Relaxed structures: FeTe2

The amount of Co in FeTe2 was varied, by putting it in place of one Fe atom in cells of 24 and 12 atoms. In each cell the atoms and the lattice relaxed.

Co substituting for Fe in FeTe2 (Pnnm), 12.5% Co, relaxed in PBE (VASP) (doubtful):
{"group": "C2/m", "cell": {"a": 10.546, "b": 15.585, "c": 8.182, "beta": 130.12}, "sites": [["Co", "2a", 0, 0, 0], ["Fe", "2b", 0, 0.5, 0], ["Fe", "4g", 0, 0.2501, 0], ["Fe", "4h", 0, 0.1249, 0.5], ["Fe", "4h", 0, 0.3751, 0.5], ["Te", "4i", 0.0665, 0.5, 0.3612], ["Te", "4i", 0.0677, 0, 0.3636], ["Te", "8j", 0.0668, 0.25, 0.3613], ["Te", "8j", 0.2051, 0.3749, 0.1386], ["Te", "8j", 0.2065, 0.1261, 0.1391]]}

Co substituting for Fe in FeTe2 (Pnnm), 25% Co, relaxed in PBE (VASP) (doubtful):
{"group": "C2/m", "cell": {"a": 10.576, "b": 7.802, "c": 8.191, "beta": 130.17}, "sites": [["Co", "2a", 0, 0, 0], ["Fe", "2b", 0, 0.5, 0], ["Fe", "4h", 0, 0.2497, 0.5], ["Te", "4i", 0.0663, 0.5, 0.3612], ["Te", "4i", 0.0675, 0, 0.3633], ["Te", "8j", 0.2061, 0.2519, 0.139]]}
